Relaxed structures: Ga5PAs3Sb

Films of Ga5PAs3Sb with (11-20) faces were cut to different thicknesses. Each has the bulk's composition, and bare surfaces. Indices refer to the conventional cell of the ordered crystal (R3m). The in-plane lattice was held at the bulk's, and all atoms relaxed.

The (11-20) surface of Ga5PAs3Sb (R3m), 4.0 Å film, relaxed in r2SCAN:
20
Lattice="16.6924 0.0037 0 -0.981 6.9345 0 0 0 15.0193" pbc="T T F"
Sb 1.818 3.91 6.007
As 8.701 2.641 6.296
As 11.63 5.374 6.298
As 4.81 6.818 6.275
P 15.504 1.123 6.486
Ga 6.562 1.981 7.243
Ga -0.442 3.215 7.187
Ga 9.484 4.739 7.239
Ga 2.669 6.107 7.191
Ga 13.404 0.516 7.27
Ga 12.913 3.984 7.749
Ga 9.974 1.272 7.78
Ga 3.16 2.639 7.828
Ga 6.071 5.448 7.776
Ga -0.932 6.682 7.832
P 15.013 4.59 8.533
As 12.12 1.907 8.721
As 5.3 3.35 8.744
As 8.21 6.108 8.724
Sb 2.308 0.443 9.013

The (11-20) surface of Ga5PAs3Sb (R3m), 4.0 Å film, relaxed in PBEsol:
20
Lattice="16.6668 0.0045 0 -0.9792 6.9216 0 0 0 15.0193" pbc="T T F"
Sb 1.807 3.913 6.006
As 8.686 2.638 6.28
As 11.612 5.366 6.28
As 4.799 6.802 6.262
P 15.477 1.128 6.469
Ga -0.439 3.209 7.202
Ga 9.473 4.729 7.248
Ga 2.669 6.092 7.21
Ga 13.385 0.514 7.278
Ga 6.557 1.969 7.253
Ga 12.895 3.975 7.741
Ga 9.962 1.268 7.771
Ga 3.159 2.631 7.809
Ga 6.067 5.43 7.766
Ga -0.928 6.67 7.818
P 14.988 4.588 8.551
As 12.101 1.906 8.739
As 8.197 6.099 8.74
As 5.289 3.341 8.757
Sb 2.296 0.452 9.014

The (11-20) surface of Ga5PAs3Sb (R3m), 6.1 Å film, relaxed in r2SCAN:
30
Lattice="16.6924 0.0037 0 -0.981 6.9345 0 0 0 17.0386" pbc="T T F"
Sb 1.926 3.72 6.046
As 8.878 2.445 6.297
As 11.827 5.189 6.299
As 5.044 6.599 6.286
P 15.587 1.051 6.428
Ga 2.711 6.111 6.737
Ga 13.381 0.529 6.911
Ga 6.578 1.952 6.895
Ga 16.158 3.274 6.917
Ga 9.522 4.711 6.895
Ga 16.343 0.115 8.519
Sb 2.29 0.478 8.519
Ga 9.663 1.581 8.519
As 12.122 1.886 8.519
Ga 2.819 3.057 8.519
As 5.306 3.302 8.519
Ga 12.632 4.326 8.519
P 15.013 4.63 8.519
Ga 5.796 5.748 8.519
As 8.264 6.058 8.519
Ga 13.381 0.529 10.127
Ga 6.578 1.952 10.144
Ga 16.158 3.274 10.121
Ga 9.522 4.711 10.144
Ga 2.711 6.111 10.302
P 15.587 1.051 10.611
As 8.878 2.445 10.741
As 11.827 5.189 10.74
As 5.044 6.599 10.752
Sb 1.926 3.72 10.993

The (11-20) surface of Ga5PAs3Sb (R3m), 6.1 Å film, relaxed in PBEsol:
30
Lattice="16.6668 0.0045 0 -0.9792 6.9216 0 0 0 17.0386" pbc="T T F"
Sb 1.922 3.707 6.05
As 8.87 2.432 6.291
As 11.822 5.17 6.292
As 5.041 6.576 6.282
P 15.572 1.046 6.42
Ga 2.706 6.096 6.759
Ga 13.366 0.524 6.927
Ga 6.57 1.943 6.911
Ga 16.137 3.267 6.935
Ga 9.516 4.697 6.91
Ga 16.301 0.128 8.519
Sb 2.273 0.494 8.519
Ga 9.634 1.59 8.519
As 12.097 1.891 8.519
Ga 2.801 3.079 8.519
As 5.29 3.304 8.519
Ga 12.606 4.332 8.519
P 14.986 4.633 8.519
Ga 5.777 5.752 8.519
As 8.248 6.052 8.519
Ga 13.366 0.524 10.112
Ga 6.57 1.943 10.127
Ga 16.137 3.267 10.103
Ga 9.516 4.697 10.128
Ga 2.706 6.096 10.28
P 15.572 1.046 10.619
As 8.87 2.432 10.748
As 11.822 5.17 10.747
As 5.041 6.576 10.757
Sb 1.922 3.707 10.989

The (11-20) surface of Ga5PAs3Sb (R3m), 8.1 Å film, relaxed in r2SCAN:
40
Lattice="16.6924 0.0037 0 -0.981 6.9345 0 0 0 19.0579" pbc="T T F"
Sb 1.891 3.732 5.904
As 8.913 2.439 6.295
As 11.803 5.207 6.298
As 5.042 6.595 6.264
P 15.606 1.036 6.498
Ga 2.733 6.037 6.791
Ga 13.419 0.493 7.041
Ga 6.648 1.904 6.984
Ga 16.221 3.244 7.024
Ga 9.54 4.678 7.008
Ga 2.931 2.952 8.241
Ga 9.743 1.51 8.427
Ga 12.686 4.264 8.405
Ga 5.827 5.675 8.416
Ga 16.423 0.039 8.487
As 5.365 3.244 8.544
Sb 2.356 0.423 8.571
As 12.179 1.849 8.597
P 15.044 4.58 8.566
As 8.272 6.021 8.578
P 15.535 1.112 10.492
As 8.763 2.554 10.48
Sb 1.865 3.89 10.486
As 11.689 5.316 10.461
As 4.875 6.712 10.514
Ga 6.318 2.207 10.642
Ga 15.933 3.506 10.571
Ga 9.253 4.977 10.631
Ga 13.177 0.797 10.653
Ga 2.441 6.419 10.817
Ga 10.03 1.211 12.05
Ga 12.928 3.96 12.017
Ga 15.731 6.711 12.034
Ga 6.158 5.371 12.074
Ga 3.224 2.57 12.267
P 15.115 4.504 12.56
As 12.294 1.739 12.76
As 5.532 3.128 12.794
As 8.423 5.906 12.763
Sb 2.382 0.265 13.154

The (11-20) surface of Ga5PAs3Sb (R3m), 8.1 Å film, relaxed in PBEsol:
40
Lattice="16.6668 0.0045 0 -0.9792 6.9216 0 0 0 19.0579" pbc="T T F"
Sb 1.878 3.727 5.899
As 8.907 2.429 6.289
As 11.791 5.193 6.291
As 5.033 6.576 6.259
P 15.594 1.033 6.5
Ga 2.729 6.016 6.824
Ga 6.646 1.892 7.007
Ga 9.532 4.664 7.032
Ga 13.409 0.485 7.065
Ga 16.204 3.237 7.052
Ga 2.921 2.953 8.224
Ga 9.724 1.513 8.428
Ga 12.665 4.263 8.404
Ga 5.808 5.668 8.417
Ga 16.395 0.045 8.497
Sb 2.349 0.428 8.594
As 12.159 1.851 8.608
As 5.351 3.24 8.551
P 15.018 4.581 8.573
As 8.253 6.015 8.587
P 15.507 1.12 10.485
As 8.742 2.554 10.471
Sb 1.859 3.888 10.464
As 11.67 5.312 10.45
As 4.861 6.701 10.507
Ga 6.298 2.207 10.641
Ga 15.906 3.505 10.561
Ga 9.234 4.973 10.63
Ga 13.154 0.802 10.654
Ga 2.432 6.414 10.834
Ga 10.021 1.203 12.026
Ga 12.919 3.946 11.993
Ga 15.715 6.697 12.006
Ga 6.157 5.352 12.051
Ga 3.218 2.555 12.234
P 15.105 4.494 12.558
As 12.28 1.732 12.767
As 5.523 3.115 12.799
As 8.418 5.89 12.769
Sb 2.367 0.266 13.158
